Crystal record: LiHg2TlSe4 (I-42m)

This crystal was built from LiHg2TlS4 (I-42m) by replacing S by Se.

Structure relaxed by PBEsol in the program VASP. Relaxed separately: the hybrid HSE06 (VASP), the machine-learned potential SevenNet-0+D3(BJ) and LDA (GPAW).

Computing times, on virtual CPUs of a shared Intel Xeon server
Method | k-points | One run
PBEsol (VASP) | 6×6×6 | not given
LDA (GPAW) | 6×6×6 | 2.6 min on 4 CPUs
HSE06 (VASP) | 3×3×3 | not given
SevenNet-0+D3(BJ) | n/a | under 1 s on 1 CPU
One run is the wall time to compute the 8-atom cell from scratch, at fixed geometry with those k-points, plus any analysis of its bands, orbitals and charges, which differs between methods. Semilocal runs correct the energies, forces and stresses of HSE06 (VASP) for a coarse k-mesh, and a single run's time leaves them out.

Spin-orbit coupling is left out of the properties listed below, though the crystal holds Hg and Tl. The HSE06 k-mesh is coarse, which can put its gap about 0.1 eV off.

The crystal is tetragonal, I-42m (No. 121), with a = 6.067 Å, c = 12.126 Å. Its sites are Li 2a (0, 0, 0); Se 8i (0.260, 0.260, 0.3788); Hg 4d (0, 1/2, 1/4); Tl 2b (0, 0, 1/2). Li has 4 Se at 2.53 Å; Tl has 4 Se at 2.67 Å; Hg has 4 Se at 2.65 Å.

Property | Method and value
Band gap (eV) | PBEsol gives 0.07, HSE06 gives 0.86, LDA gives 0.05
Formation energy (eV/atom) | PBEsol gives −0.395, HSE06 gives −0.518, SevenNet-0+D3(BJ) gives −0.391, LDA gives −0.411
Volume per atom (Å³) | PBEsol gives 27.90, HSE06 gives 28.37, SevenNet-0+D3(BJ) gives 27.86, LDA gives 26.85
Bulk modulus (GPa) | PBEsol gives 38
Shear modulus (GPa) | PBEsol gives 12
Debye temperature from elasticity (K) | PBEsol gives 145
Highest TO phonon at Γ (cm⁻¹) | PBEsol gives 340, SevenNet-0+D3(BJ) gives 334

The PBEsol gap is so narrow that the bands may be crossed or inverted.

At 0 K, PBEsol finds no imaginary vibration at the zone centre, though SevenNet-0+D3(BJ) finds it unstable against strain.